Relaxed structures: Cu8Ge

Films of Cu8Ge were cut with (100) or (110) faces. Each has the bulk's composition, and bare surfaces. The in-plane lattice was held at the bulk's, and all atoms relaxed.

The (110) surface of Cu8Ge (I4/mmm), 10.7 Å film, relaxed in r2SCAN:
18
Lattice="5.6871 -0.0056 0 -1.1863 3.4821 0 0 0 21.9768" pbc="T T F"
Cu 0 0 6.556
Cu 3.366 1.147 6.569
Cu 1.134 2.33 6.569
Cu 1.719 0.586 8.321
Ge -0.593 1.741 8.259
Cu 2.782 2.891 8.321
Cu 0 0 10.091
Cu 3.396 1.157 10.109
Cu 1.104 2.319 10.109
Cu 1.698 0.578 11.868
Cu -0.593 1.741 11.886
Cu 2.803 2.898 11.868
Ge 0 0 13.718
Cu 3.375 1.15 13.656
Cu 1.126 2.327 13.656
Cu 1.728 0.589 15.408
Cu -0.593 1.741 15.42
Cu 2.773 2.888 15.408

The (110) surface of Cu8Ge (I4/mmm), 10.7 Å film, relaxed in PBEsol:
18
Lattice="5.6693 0 0 -1.1792 3.4612 0 0 0 21.9768" pbc="T T F"
Cu 0 0 6.564
Cu 3.36 1.145 6.58
Cu 1.13 2.316 6.58
Cu 1.715 0.584 8.33
Ge -0.59 1.731 8.271
Cu 2.775 2.877 8.33
Cu 0 0 10.095
Cu 3.387 1.154 10.111
Cu 1.103 2.307 10.111
Cu 1.693 0.577 11.865
Cu -0.59 1.731 11.881
Cu 2.797 2.884 11.865
Cu 3.364 1.146 13.647
Cu 1.126 2.315 13.647
Ge 0 0 13.706
Cu 1.72 0.586 15.397
Cu -0.59 1.731 15.413
Cu 2.771 2.875 15.397
